Relaxed structures from a DFT study of Er on Sb's site in Sb2Se3 (Pnma)

They can include metastable forms and reference structures, such as a clean host or a free molecule. Learned potentials proposed many of the starting structures, and made any amorphous part.

A periodic cell (24 Sb and 36 Se atoms), relaxed in r2SCAN+rVV10:
60
Lattice="0 0 -11.609 0 -11.9659 0 -12.0115 0 0" pbc="T T T"
Sb -4.26 -8.963 -11.167
Sb -4.26 -4.975 -11.167
Sb -4.26 -0.986 -11.167
Se -10.479 -9.017 -10.977
Se -10.479 -5.028 -10.977
Se -10.479 -1.04 -10.977
Se -6.64 -8.974 -10.108
Se -6.64 -4.985 -10.108
Se -6.64 -0.997 -10.108
Sb -11.666 -11.002 -9.622
Sb -11.666 -7.014 -9.622
Sb -11.666 -3.025 -9.622
Se -3.462 -10.962 -9.359
Se -3.461 -6.974 -9.359
Se -3.462 -2.985 -9.359
Se -9.502 -10.983 -8.052
Se -9.502 -6.994 -8.052
Se -9.502 -3.006 -8.052
Sb -5.63 -10.939 -7.785
Sb -5.629 -6.951 -7.785
Sb -5.63 -2.962 -7.785
Se -0.645 -8.972 -7.29
Se -0.645 -4.983 -7.29
Se -0.645 -0.994 -7.29
Se -4.465 -8.938 -6.42
Se -4.465 -4.949 -6.42
Se -4.465 -0.961 -6.42
Sb -10.27 -8.99 -6.247
Sb -10.27 -5.001 -6.247
Sb -10.27 -1.013 -6.247
Sb -1.741 -10.953 -5.362
Sb -1.741 -6.964 -5.362
Sb -1.741 -2.976 -5.362
Se -7.547 -11.005 -5.189
Se -7.547 -7.016 -5.189
Se -7.547 -3.028 -5.189
Se -11.367 -10.971 -4.319
Se -11.366 -6.983 -4.319
Se -11.366 -2.994 -4.319
Sb -6.382 -9.004 -3.825
Sb -6.382 -5.015 -3.824
Sb -6.382 -1.026 -3.825
Se -2.509 -8.96 -3.557
Se -2.51 -4.972 -3.558
Se -2.509 -0.983 -3.557
Se -8.55 -8.981 -2.25
Se -8.55 -4.992 -2.25
Se -8.55 -1.003 -2.25
Sb -0.345 -8.941 -1.987
Sb -0.346 -4.952 -1.987
Sb -0.345 -0.964 -1.987
Se -5.372 -10.969 -1.501
Se -5.372 -6.98 -1.501
Se -5.372 -2.992 -1.501
Se -1.532 -10.926 -0.632
Se -1.532 -6.938 -0.632
Se -1.532 -2.949 -0.632
Sb -7.752 -10.98 -0.442
Sb -7.752 -6.991 -0.442
Sb -7.752 -3.002 -0.442

A periodic cell (1 Er, 23 Sb and 36 Se atoms), relaxed in r2SCAN+rVV10:
60
Lattice="0 0 -11.609 0 -11.9659 0 -12.0115 0 0" pbc="T T T"
Sb -4.257 -8.94 -11.186
Sb -4.274 -4.966 -11.158
Sb -4.261 -1 -11.184
Se -10.457 -5.017 -11.06
Se -10.583 -1.063 -10.95
Se -10.581 -8.965 -10.935
Se -6.622 -8.984 -10.098
Se -6.644 -4.982 -10.088
Se -6.631 -0.988 -10.099
Sb -11.68 -6.967 -9.68
Sb -11.688 -3.048 -9.706
Er -0.001 -10.986 -9.54
Se -3.401 -10.964 -9.373
Se -3.448 -6.97 -9.363
Se -3.447 -2.982 -9.362
Se -9.519 -10.987 -8.167
Se -9.526 -6.945 -8.082
Se -9.534 -3.043 -8.094
Sb -5.619 -6.958 -7.792
Sb -5.62 -2.954 -7.79
Sb -5.591 -10.937 -7.715
Se -0.636 -9.035 -7.435
Se -0.648 -0.94 -7.421
Se -0.692 -4.987 -7.188
Sb -10.245 -9.062 -6.401
Se -4.435 -8.928 -6.395
Se -4.465 -4.949 -6.426
Sb -10.254 -0.965 -6.4
Se -4.436 -0.973 -6.394
Sb -10.29 -5.003 -6.222
Sb -1.735 -10.951 -5.269
Sb -1.74 -6.942 -5.303
Sb -1.746 -3.006 -5.313
Se -7.507 -11.004 -5.201
Se -7.551 -7.019 -5.186
Se -7.552 -3.018 -5.186
Se -11.327 -10.972 -4.352
Se -11.361 -7.032 -4.304
Se -11.372 -2.946 -4.307
Sb -6.372 -8.997 -3.813
Sb -6.392 -5.014 -3.832
Sb -6.368 -1.037 -3.812
Se -2.503 -4.971 -3.55
Se -2.481 -9 -3.486
Se -2.48 -0.944 -3.489
Se -8.546 -8.99 -2.241
Se -8.542 -4.991 -2.242
Se -8.549 -0.996 -2.244
Sb -0.261 -4.957 -2.002
Sb -0.274 -8.936 -1.913
Sb -0.269 -0.987 -1.934
Se -5.377 -10.97 -1.484
Se -5.37 -6.979 -1.486
Se -5.372 -2.994 -1.487
Se -1.528 -6.928 -0.676
Se -1.536 -2.991 -0.686
Se -1.469 -10.962 -0.51
Sb -7.753 -10.988 -0.421
Sb -7.761 -7.009 -0.432
Sb -7.763 -2.987 -0.429

A periodic cell (1 Er, 23 Sb and 36 Se atoms, charge +2), relaxed in r2SCAN+rVV10:
60
Lattice="0 0 -11.609 0 -11.9659 0 -12.0115 0 0" pbc="T T T"
Sb -4.268 -8.94 -11.254
Sb -4.223 -1.012 -11.278
Sb -4.232 -4.981 -11.184
Se -10.682 -8.957 -10.869
Se -10.477 -4.959 -10.919
Se -10.463 -0.773 -10.54
Se -6.601 -8.991 -10.117
Se -6.609 -4.981 -10.116
Se -6.549 -0.995 -10.143
Sb -11.788 -6.929 -9.655
Er -0.321 -10.872 -9.53
Se -3.359 -10.96 -9.42
Se -3.433 -6.979 -9.394
Sb -11.765 -3.028 -9.418
Se -3.4 -2.994 -9.413
Se -9.6 -11.511 -8.676
Se -9.574 -6.945 -8.063
Se -9.512 -3.059 -8.024
Sb -5.592 -6.963 -7.834
Sb -5.555 -2.971 -7.823
Sb -5.546 -10.954 -7.731
Se -0.708 -9.016 -7.388
Se -0.703 -0.951 -7.394
Se -0.666 -4.949 -7.223
Se -4.435 -8.929 -6.398
Se -4.446 -4.969 -6.421
Sb -10.31 -1.019 -6.366
Se -4.412 -0.984 -6.391
Sb -10.393 -8.831 -6.248
Sb -10.244 -5.003 -6.241
Se -7.574 -11.014 -5.312
Sb -1.764 -3.062 -5.337
Sb -1.821 -10.894 -5.227
Se -7.578 -7.027 -5.233
Sb -1.828 -6.964 -5.204
Se -7.565 -3.039 -5.235
Se -11.284 -7.097 -4.428
Se -11.405 -10.949 -4.3
Se -11.356 -2.894 -4.341
Sb -6.429 -9.018 -3.872
Sb -6.408 -5.026 -3.873
Sb -6.445 -1.023 -3.884
Se -2.361 -4.992 -3.491
Se -2.496 -0.981 -3.48
Se -2.478 -8.939 -3.432
Se -8.575 -9.001 -2.249
Se -8.536 -4.995 -2.237
Se -8.583 -0.996 -2.243
Sb -0.221 -0.942 -2.214
Sb -0.203 -8.938 -1.743
Sb -0.104 -4.921 -1.738
Se -5.352 -10.978 -1.532
Se -5.367 -6.998 -1.529
Se -5.341 -2.997 -1.536
Se -1.46 -10.973 -0.592
Se -1.524 -6.871 -0.613
Se -1.334 -2.905 -0.62
Sb -7.719 -10.987 -0.455
Sb -7.738 -7.015 -0.445
Sb -7.704 -3.005 -0.447

A periodic cell (1 Er, 23 Sb and 36 Se atoms, charge -2), relaxed in r2SCAN+rVV10:
60
Lattice="0 0 -11.609 0 -11.9659 0 -12.0115 0 0" pbc="T T T"
Sb -4.291 -8.938 -11.164
Sb -4.11 -4.952 -11.196
Sb -4.31 -0.978 -11.172
Se -10.473 -4.998 -11.092
Se -10.537 -9.015 -10.901
Se -10.531 -1.024 -10.949
Se -6.668 -8.965 -10.094
Se -6.618 -4.967 -10.122
Se -6.682 -0.981 -10.104
Sb -11.781 -6.919 -9.695
Sb -11.762 -3.051 -9.72
Er -11.961 -11.002 -9.448
Se -3.525 -10.95 -9.316
Se -3.502 -6.961 -9.339
Se -3.481 -2.959 -9.346
Se -9.467 -10.994 -8.186
Se -9.536 -6.908 -8.174
Se -9.542 -3.065 -8.188
Sb -5.714 -6.915 -7.842
Sb -5.695 -2.963 -7.832
Sb -5.722 -10.918 -7.715
Se -0.641 -9.005 -7.55
Se -0.648 -0.986 -7.516
Se -0.727 -4.97 -7.217
Sb -10.267 -9.015 -6.456
Se -4.53 -8.904 -6.42
Se -4.526 -4.936 -6.446
Sb -10.27 -1.001 -6.437
Se -4.517 -0.962 -6.415
Sb -10.339 -5.01 -6.236
Se -7.544 -10.991 -5.168
Sb -1.825 -10.93 -5.213
Se -7.583 -7.011 -5.176
Sb -1.739 -6.983 -5.208
Se -7.583 -3.011 -5.181
Sb -1.725 -2.96 -5.187
Se -11.299 -10.965 -4.611
Se -11.307 -7.05 -4.413
Se -11.313 -2.936 -4.353
Sb -6.33 -8.983 -3.85
Sb -6.382 -5.01 -3.86
Sb -6.33 -1.029 -3.868
Se -2.508 -4.989 -3.523
Se -2.394 -9.044 -3.444
Se -2.393 -0.853 -3.423
Se -8.536 -8.96 -2.264
Se -8.538 -0.992 -2.268
Se -8.536 -4.98 -2.248
Sb -0.329 -4.967 -1.735
Sb -11.947 -0.583 -1.723
Sb -11.929 -9.44 -1.6
Se -5.402 -10.951 -1.487
Se -5.343 -6.965 -1.503
Se -5.35 -2.971 -1.499
Se -1.578 -2.997 -0.604
Sb -7.827 -10.968 -0.502
Se -1.588 -6.876 -0.519
Sb -7.724 -6.942 -0.422
Sb -7.731 -3.014 -0.417
Se -1.603 -11.004 -0.237

A periodic cell (1 Er, 23 Sb and 36 Se atoms, charge -1, atomic moments summing to 0.4 μB), relaxed in r2SCAN+rVV10:
60
Lattice="0 0 -11.609 0 -11.9659 0 -12.0115 0 0" pbc="T T T"
Sb -4.262 -8.93 -11.204
Sb -4.234 -4.944 -11.158
Sb -4.281 -0.976 -11.216
Se -10.475 -5.004 -11.073
Se -10.588 -8.97 -10.931
Se -10.59 -1.058 -10.946
Se -6.639 -8.981 -10.103
Se -6.661 -4.968 -10.087
Se -6.648 -0.969 -10.106
Sb -11.729 -6.952 -9.657
Sb -11.729 -3.066 -9.689
Er -0.007 -10.981 -9.517
Se -3.413 -10.948 -9.383
Se -3.464 -6.957 -9.369
Se -3.452 -2.964 -9.374
Se -9.514 -10.989 -8.173
Se -9.536 -6.938 -8.099
Se -9.553 -3.063 -8.106
Sb -5.646 -6.941 -7.804
Sb -5.635 -2.939 -7.805
Sb -5.599 -10.92 -7.719
Se -0.634 -9.024 -7.464
Se -0.658 -0.943 -7.429
Se -0.707 -4.987 -7.169
Sb -10.251 -9.07 -6.407
Se -4.442 -8.909 -6.409
Se -4.478 -4.936 -6.437
Sb -10.273 -0.959 -6.391
Se -4.437 -0.961 -6.407
Sb -10.297 -5.009 -6.223
Sb -1.738 -3 -5.266
Se -7.51 -10.989 -5.198
Sb -1.748 -10.944 -5.209
Se -7.549 -7.01 -5.184
Sb -1.739 -6.941 -5.243
Se -7.559 -3.007 -5.193
Se -11.31 -10.968 -4.367
Se -11.348 -7.043 -4.298
Se -11.357 -2.937 -4.295
Sb -6.364 -8.991 -3.8
Sb -6.38 -5.003 -3.848
Sb -6.372 -1.026 -3.812
Se -2.51 -4.968 -3.521
Se -2.463 -9.005 -3.436
Se -2.452 -0.915 -3.444
Se -8.554 -8.977 -2.241
Se -8.538 -4.985 -2.24
Se -8.556 -0.989 -2.245
Sb -0.25 -4.956 -1.918
Sb -0.182 -0.94 -1.882
Sb -0.222 -8.981 -1.817
Se -5.387 -10.957 -1.496
Se -5.37 -6.966 -1.498
Se -5.374 -2.981 -1.49
Se -1.541 -2.988 -0.664
Se -1.544 -6.911 -0.622
Se -1.478 -10.964 -0.455
Sb -7.803 -10.975 -0.424
Sb -7.76 -6.989 -0.419
Sb -7.766 -3.001 -0.413

A periodic cell (1 Er, 23 Sb and 36 Se atoms, charge +1, atomic moments summing to 0.7 μB), relaxed in r2SCAN+rVV10:
60
Lattice="0 0 -11.609 0 -11.9659 0 -12.0115 0 0" pbc="T T T"
Sb -4.255 -8.94 -11.2
Sb -4.254 -4.969 -11.154
Sb -4.253 -1.005 -11.202
Se -10.428 -4.991 -11.021
Se -10.599 -8.972 -10.895
Se -10.588 -1.001 -10.903
Se -6.608 -8.99 -10.093
Se -6.628 -4.983 -10.092
Se -6.614 -0.99 -10.104
Sb -11.719 -6.939 -9.714
Sb -11.704 -3.02 -9.712
Er -0.106 -10.965 -9.524
Se -3.366 -10.968 -9.385
Se -3.435 -6.978 -9.37
Se -3.428 -2.986 -9.372
Se -9.575 -10.966 -8.178
Se -9.55 -6.945 -8.077
Se -9.542 -3.008 -8.084
Sb -5.607 -6.964 -7.8
Sb -5.6 -2.959 -7.793
Sb -5.564 -10.942 -7.709
Se -0.683 -9.015 -7.413
Se -0.683 -0.937 -7.395
Se -0.718 -4.97 -7.188
Sb -10.289 -9.018 -6.408
Se -4.422 -8.929 -6.391
Se -4.45 -4.956 -6.426
Se -4.414 -0.982 -6.392
Sb -10.281 -0.938 -6.408
Sb -10.315 -4.985 -6.235
Sb -1.735 -10.94 -5.251
Sb -1.75 -6.938 -5.296
Sb -1.753 -3.003 -5.309
Se -7.508 -11.014 -5.229
Se -7.555 -7.029 -5.204
Se -7.549 -3.027 -5.205
Se -11.329 -10.965 -4.308
Se -11.352 -7.019 -4.307
Se -11.37 -2.938 -4.286
Sb -6.394 -5.021 -3.857
Sb -6.384 -9.001 -3.825
Sb -6.374 -1.04 -3.829
Se -2.478 -8.986 -3.466
Se -2.496 -4.979 -3.529
Se -2.485 -0.952 -3.474
Se -8.553 -8.997 -2.245
Se -8.532 -4.998 -2.243
Se -8.548 -0.998 -2.248
Sb -0.258 -4.963 -2.013
Sb -0.277 -0.995 -1.963
Sb -0.271 -8.955 -1.911
Se -5.368 -10.977 -1.498
Se -5.353 -6.99 -1.501
Se -5.355 -3.003 -1.498
Se -1.51 -6.931 -0.662
Se -1.514 -2.999 -0.673
Se -1.475 -10.963 -0.527
Sb -7.74 -10.998 -0.43
Sb -7.739 -7.019 -0.446
Sb -7.74 -2.994 -0.438

A periodic cell (1 Er, 23 Sb and 36 Se atoms), relaxed in r2SCAN+rVV10:
60
Lattice="0 0 -11.609 0 -11.9659 0 -12.0115 0 0" pbc="T T T"
Sb -4.367 -9.029 -11.288
Sb -4.377 -0.926 -11.27
Sb -4.26 -4.961 -11.112
Se -10.408 -9.137 -11.024
Se -10.425 -0.921 -11.023
Se -10.465 -5.018 -10.946
Se -6.714 -8.98 -10.122
Se -6.645 -4.985 -10.095
Se -6.721 -0.977 -10.114
Sb -11.69 -11.001 -9.613
Sb -11.599 -6.988 -9.543
Sb -11.611 -3.038 -9.541
Se -3.496 -10.958 -9.432
Se -3.458 -6.998 -9.41
Se -3.478 -2.958 -9.386
Se -9.51 -10.985 -8.063
Se -9.411 -7.025 -8.064
Se -9.423 -2.982 -8.065
Sb -5.593 -10.94 -7.77
Sb -5.578 -6.955 -7.804
Sb -5.61 -2.978 -7.775
Se -0.527 -5.006 -7.467
Se -0.6 -8.97 -7.297
Se -0.604 -1.01 -7.304
Se -4.439 -8.953 -6.415
Se -4.453 -4.954 -6.408
Se -4.449 -0.961 -6.418
Sb -10.193 -5.01 -6.27
Sb -10.222 -8.997 -6.225
Sb -10.23 -1.02 -6.227
Sb -1.713 -10.95 -5.415
Sb -1.718 -6.98 -5.34
Sb -1.731 -2.956 -5.331
Se -7.575 -10.988 -5.177
Se -7.541 -7.011 -5.179
Se -7.541 -2.987 -5.178
Se -11.326 -6.96 -4.354
Se -11.328 -3.028 -4.369
Se -11.341 -10.973 -4.349
Sb -6.402 -5.006 -3.833
Sb -6.462 -9.016 -3.719
Sb -6.459 -0.985 -3.727
Se -2.463 -8.949 -3.586
Se -2.474 -1 -3.584
Se -2.46 -4.975 -3.541
Se -8.584 -4.987 -2.274
Se -8.632 -8.992 -2.201
Se -8.629 -0.983 -2.196
Sb -0.29 -8.939 -1.999
Sb -0.295 -0.964 -1.993
Sb -0.3 -4.948 -1.945
Se -5.424 -6.979 -1.525
Se -5.422 -2.986 -1.519
Se -5.512 -10.966 -1.43
Se -1.52 -10.934 -0.691
Se -1.487 -6.961 -0.637
Se -1.491 -2.931 -0.633
Sb -7.798 -6.988 -0.467
Sb -7.801 -3.001 -0.475
Er -8.054 -10.975 -0.147

A periodic cell (1 Er, 23 Sb and 36 Se atoms, charge +2), relaxed in r2SCAN+rVV10:
60
Lattice="0 0 -11.609 0 -11.9659 0 -12.0115 0 0" pbc="T T T"
Er -8.304 -11.11 -11.36
Sb -4.304 -8.953 -11.162
Sb -4.29 -4.949 -11.239
Se -10.448 -9.136 -11.119
Se -10.553 -0.971 -11.065
Se -10.473 -5.013 -10.996
Sb -4.346 -0.986 -10.958
Se -6.646 -4.977 -10.091
Se -6.681 -8.981 -10.009
Se -6.735 -1.009 -9.937
Sb -11.743 -10.977 -9.64
Sb -11.585 -6.99 -9.573
Sb -11.657 -3.067 -9.562
Se -3.477 -7.001 -9.402
Se -3.471 -10.965 -9.292
Se -3.53 -2.897 -9.324
Se -9.502 -10.993 -8.206
Se -9.398 -7.021 -8.116
Se -9.445 -2.992 -8.113
Sb -5.676 -6.849 -7.897
Sb -5.679 -11.027 -7.782
Sb -5.697 -2.953 -7.594
Se -0.527 -5.032 -7.506
Se -0.599 -8.98 -7.378
Se -0.593 -1 -7.357
Se -4.449 -8.903 -6.528
Se -4.418 -4.953 -6.463
Sb -10.241 -8.974 -6.292
Sb -10.202 -4.994 -6.306
Sb -10.227 -1.042 -6.297
Se -4.5 -0.951 -6.334
Sb -1.679 -10.969 -5.447
Sb -1.698 -6.968 -5.367
Sb -1.722 -2.968 -5.369
Se -7.565 -10.927 -5.205
Se -7.566 -7 -5.152
Se -7.536 -2.996 -5.11
Se -11.322 -10.979 -4.382
Se -11.292 -6.98 -4.418
Se -11.3 -3.015 -4.44
Sb -6.051 -8.948 -4.315
Sb -6.37 -4.976 -3.756
Sb -6.499 -0.916 -3.655
Se -2.475 -8.942 -3.64
Se -2.443 -4.978 -3.588
Se -2.484 -1.013 -3.637
Se -8.552 -5.076 -2.243
Se -8.691 -0.992 -2.137
Sb -0.353 -8.951 -2.013
Sb -0.334 -0.951 -2.025
Se -7.911 -9.378 -1.931
Sb -0.314 -4.945 -1.923
Se -5.97 -10.697 -1.473
Se -5.441 -2.972 -1.498
Se -5.299 -6.945 -1.387
Se -1.607 -10.931 -0.745
Se -1.534 -2.935 -0.661
Se -1.525 -6.95 -0.649
Sb -7.879 -3.047 -0.56
Sb -7.647 -7.016 -0.258

A periodic cell (1 Er, 47 Sb and 72 Se atoms, charge -1, atomic moments summing to 0.4 μB), relaxed in r2SCAN+rVV10:
120
Lattice="0 11.9659 11.609 0 11.9659 -11.609 -12.0115 0 11.609" pbc="T T T"
Se -0.628 11.012 -7.521
Se -0.615 14.904 -7.531
Sb -1.736 12.957 -5.38
Sb -1.764 8.89 -5.346
Sb -6.339 10.947 -3.825
Se -2.514 7.004 -3.564
Se -2.5 11 -3.589
Se -2.498 14.93 -3.59
Se -8.53 10.966 -2.28
Sb -0.297 7.046 -2.004
Sb -0.323 11.001 -2.017
Sb -0.328 14.914 -2.012
Sb -0.301 18.864 -2.007
Sb -0.275 3.03 -1.916
Se -5.377 8.967 -1.518
Se -5.397 12.956 -1.503
Se -5.377 16.944 -1.518
Se -1.537 5.062 -0.671
Se -1.53 9.026 -0.66
Se -1.533 16.892 -0.659
Se -1.537 20.851 -0.676
Se -1.537 12.96 -0.632
Sb -7.766 8.967 -0.463
Sb -7.78 12.95 -0.447
Sb -4.244 6.999 0.431
Sb -4.272 10.974 0.43
Sb -4.273 14.95 0.431
Sb -4.248 18.931 0.434
Se -10.588 10.883 0.611
Se -6.633 6.983 1.478
Se -6.669 10.963 1.474
Se -6.668 14.955 1.478
Er -11.995 12.956 2.018
Se -3.464 4.999 2.228
Se -3.477 8.987 2.237
Se -3.495 12.956 2.238
Se -3.478 16.927 2.239
Se -3.468 20.917 2.229
Se -9.485 12.949 3.379
Se -9.496 8.907 3.471
Se -9.487 16.992 3.469
Sb -5.648 4.983 3.784
Sb -5.66 8.979 3.809
Sb -5.668 12.965 3.83
Sb -5.659 16.949 3.809
Sb -5.65 20.943 3.788
Se -0.65 7.023 4.332
Se -0.64 10.972 4.34
Se -0.643 14.942 4.345
Se -0.659 18.895 4.345
Sb -10.24 11.014 5.142
Sb -10.232 14.888 5.146
Se -4.436 3.019 5.178
Se -4.468 6.988 5.16
Se -4.461 10.969 5.174
Se -4.458 14.955 5.171
Se -4.466 18.944 5.159
Se -4.436 22.912 5.176
Sb -10.263 18.912 5.35
Sb -10.269 6.995 5.356
Sb -1.721 9.024 6.247
Sb -1.758 5.061 6.263
Sb -1.753 12.956 6.348
Sb -1.72 16.892 6.254
Se -7.497 0.985 6.38
Se -7.532 4.977 6.409
Se -7.54 8.975 6.393
Se -7.518 12.953 6.412
Se -7.537 16.926 6.395
Se -7.531 20.926 6.409
Se -11.371 9.009 7.234
Se -11.342 12.955 7.184
Se -11.364 16.9 7.23
Se -11.359 4.977 7.337
Sb -6.348 6.977 7.747
Sb -6.347 2.987 7.785
Sb -6.327 10.956 7.76
Sb -6.328 14.941 7.762
Sb -6.349 18.925 7.75
Se -2.516 6.949 8.04
Se -2.508 10.971 8.117
Se -2.507 14.938 8.122
Se -8.535 2.986 9.335
Se -8.512 7.002 9.335
Se -8.504 10.969 9.341
Se -8.502 14.946 9.34
Se -8.514 18.914 9.332
Sb -0.267 10.904 9.679
Se -5.337 8.969 10.107
Se -5.334 12.954 10.088
Se -5.333 16.943 10.104
Sb -7.761 4.97 11.148
Sb -7.724 12.951 11.142
Se -1.455 12.95 11.079
Sb -7.727 16.936 11.15
Sb -7.734 8.967 11.153
Sb -4.232 10.945 12.002
Sb -4.223 14.982 12.001
Se -10.588 3.049 12.221
Se -10.459 7.071 12.168
Se -10.455 10.994 12.208
Se -10.453 14.919 12.211
Se -10.459 18.831 12.167
Se -6.636 6.972 13.096
Se -6.596 10.977 13.09
Se -6.588 14.943 13.088
Sb -11.682 5.053 13.505
Sb -11.683 20.85 13.495
Sb -11.651 9.01 13.573
Sb -11.658 12.957 13.574
Sb -11.654 16.897 13.578
Se -3.389 12.959 13.831
Se -9.492 8.976 15.156
Se -9.498 12.954 15.172
Se -9.496 16.929 15.16
Sb -5.586 12.968 15.462
Sb -10.26 10.963 16.983
Sb -10.261 14.943 16.986
Se -11.359 8.962 18.945
Se -11.349 12.952 18.947

A periodic cell (1 Er, 47 Sb and 72 Se atoms, charge +1, atomic moments summing to 0.7 μB), relaxed in r2SCAN+rVV10:
120
Lattice="0 11.9659 11.609 0 11.9659 -11.609 -12.0115 0 11.609" pbc="T T T"
Er -0.035 12.971 -9.6
Se -0.664 11.019 -7.546
Se -0.661 14.916 -7.55
Sb -1.756 12.97 -5.372
Sb -1.787 8.907 -5.339
Sb -6.376 10.952 -3.837
Se -2.543 7.019 -3.565
Se -2.531 11.007 -3.585
Se -2.528 14.931 -3.586
Se -8.563 10.974 -2.293
Sb -0.331 7.059 -2.02
Sb -0.359 11.005 -2.021
Sb -0.357 14.92 -2.019
Sb -0.331 18.869 -2.015
Sb -0.32 3.045 -1.936
Se -5.398 8.988 -1.535
Se -5.423 12.971 -1.516
Se -5.398 16.955 -1.535
Se -1.562 5.082 -0.682
Se -1.547 9.042 -0.669
Se -1.549 16.895 -0.67
Se -1.56 20.86 -0.689
Se -1.547 12.969 -0.63
Sb -7.78 8.976 -0.486
Sb -7.801 12.965 -0.467
Sb -4.279 7.019 0.426
Sb -4.311 10.991 0.418
Sb -4.311 14.962 0.421
Sb -4.278 18.937 0.425
Se -10.609 10.902 0.606
Se -6.661 6.999 1.479
Se -6.701 10.976 1.466
Se -6.7 14.964 1.47
Se -3.475 5.023 2.213
Se -3.493 9.011 2.227
Se -3.519 12.974 2.226
Se -3.492 16.94 2.226
Se -3.476 20.927 2.215
Se -9.51 12.965 3.359
Se -9.52 8.929 3.46
Se -9.515 17.01 3.462
Sb -5.643 5.006 3.776
Sb -5.661 8.998 3.805
Sb -5.68 12.979 3.819
Sb -5.657 16.962 3.807
Sb -5.647 20.956 3.772
Se -0.687 7.031 4.34
Se -0.667 10.985 4.348
Se -0.669 14.957 4.348
Se -0.693 18.908 4.342
Sb -10.284 11.032 5.11
Sb -10.284 14.91 5.109
Se -4.444 3.042 5.173
Se -4.483 7.008 5.156
Se -4.481 10.992 5.171
Se -4.48 14.965 5.171
Se -4.48 18.957 5.154
Se -4.443 22.92 5.165
Sb -10.308 7.025 5.346
Sb -10.302 18.923 5.346
Sb -1.729 9.025 6.23
Sb -1.734 16.912 6.236
Sb -1.784 5.066 6.268
Se -7.513 0.995 6.369
Se -7.555 4.99 6.401
Se -7.571 8.986 6.386
Se -7.553 12.967 6.409
Sb -1.762 12.971 6.354
Se -7.56 16.938 6.385
Se -7.556 20.931 6.399
Se -11.389 9.03 7.239
Se -11.361 12.971 7.183
Se -11.386 16.907 7.233
Se -11.381 4.998 7.342
Sb -6.382 6.985 7.739
Sb -6.368 10.968 7.744
Sb -6.358 14.953 7.748
Sb -6.375 18.937 7.732
Sb -6.376 2.999 7.776
Se -2.54 6.95 8.039
Se -2.534 10.982 8.11
Se -2.537 14.955 8.114
Se -8.567 2.994 9.317
Se -8.541 7.016 9.327
Se -8.529 10.98 9.341
Se -8.522 14.957 9.341
Se -8.537 18.918 9.321
Sb -0.315 10.916 9.661
Se -5.346 8.985 10.094
Se -5.34 12.973 10.079
Se -5.342 16.961 10.094
Sb -7.781 4.979 11.128
Sb -7.734 8.98 11.139
Sb -7.718 12.96 11.136
Se -1.479 12.965 11.068
Sb -7.729 16.947 11.136
Sb -4.247 10.957 11.993
Sb -4.249 15 11.987
Se -10.609 3.064 12.212
Se -10.47 7.089 12.168
Se -10.463 11.006 12.223
Se -10.46 14.935 12.224
Se -10.469 18.849 12.167
Se -6.66 6.977 13.086
Se -6.607 10.988 13.087
Se -6.606 14.958 13.084
Sb -11.705 5.067 13.47
Sb -11.712 20.875 13.473
Sb -11.656 9.032 13.571
Sb -11.666 12.977 13.576
Sb -11.66 16.92 13.567
Se -3.393 12.979 13.815
Se -9.509 8.995 15.165
Se -9.515 12.977 15.18
Se -9.511 16.953 15.163
Sb -5.573 12.984 15.464
Sb -10.288 10.987 16.982
Sb -10.289 14.973 16.981
Se -11.38 8.977 18.951
Se -11.364 12.972 18.965
